Orthorhombic FeNiSe2 from first principles

FeNiSe2 was derived from PdTe (P63/mmc) by replacing Te by Se, then replacing 50% of the Pd by Ni in an ordered pattern, then replacing Pd by Fe.

How was it computed?
Structure relaxed by PBEsol in the program VASP. Relaxed separately: the machine-learned potential MACE-MPA-0.

Computing times, on virtual CPUs of a shared Intel Xeon server
Method | k-points | One run
PBEsol (VASP) | 7×5×10 | not given
r2SCAN+SOC (VASP) | 7×5×10 | not given
MACE-MPA-0 | n/a | under 1 s on 1 CPU
PBEsol+DMFT (w2dynamics) | 10×6×6 | 13 min on 8 CPUs
One run is the wall time to compute the 8-atom cell from scratch, at fixed geometry with those k-points, plus any analysis of its bands, orbitals and charges, which differs between methods. DMFT's k-points and times are for primitive cells, which can have fewer atoms, and one run covers its bands and all the iterations of its loop.

The density of states is a broadened average over interpolated bands, and can be 20% or more from the value at the Fermi level itself. Bulk FeNiSe2 was computed with parallel spins. At its relaxed geometry under PBEsol, the lower of two antiparallel starts ends about 30 meV per magnetic atom higher, and no other order was tried.

What does the calculation predict?
Property | PBEsol | MACE-MPA-0
Formation energy (eV/atom) | −0.220 | −0.154
Spin moment per atom (μB) | 0.45 | n/a
Volume per atom (Å³) | 14.70 | 15.58
Bulk modulus (GPa) | n/a | 72
Density of states at E_F (states/eV per atom) | 0.76 | n/a

It has no band gap in PBEsol, and the states at the Fermi level are mainly Fe d and Ni d. The hybrid HSE06 in the program VASP has no result, as it failed a test of convergence. Dynamical mean-field theory (PBEsol+DMFT in w2dynamics; U = 6.6 eV and J = 0.82 eV on Fe d; U = 8.5 eV and J = 0.93 eV on Ni d; a static U of 3 eV on Se p) describes the paramagnet at 600 K. Such results depend on U and J, and some true Mott insulators stay metals. The paramagnet is a metal whose quasiparticles are damped, so its mass enhancement is rough. It has a mass enhancement of 2.8 and unscreened d moments of up to 1.7 μB.

What is known of its stability?
At 0 K, MACE-MPA-0 finds a vibration that is very soft or unstable.

Where are the atoms?
The crystal is orthorhombic (Pnnm). Its primitive cell in extended XYZ format, in Å:
8
Lattice="0 0 5.2405 5.5347 -3.1955 0 1.7557 3.041 0" pbc="T T T"
Ni 0 0 0
Ni 3.645 -0.077 2.62
Fe 3.645 -0.077 0
Fe 0 0 2.62
Se 5.473 -1.133 1.257
Se 1.828 -1.055 1.363
Se 1.817 0.978 3.983
Se 3.707 -2.14 3.877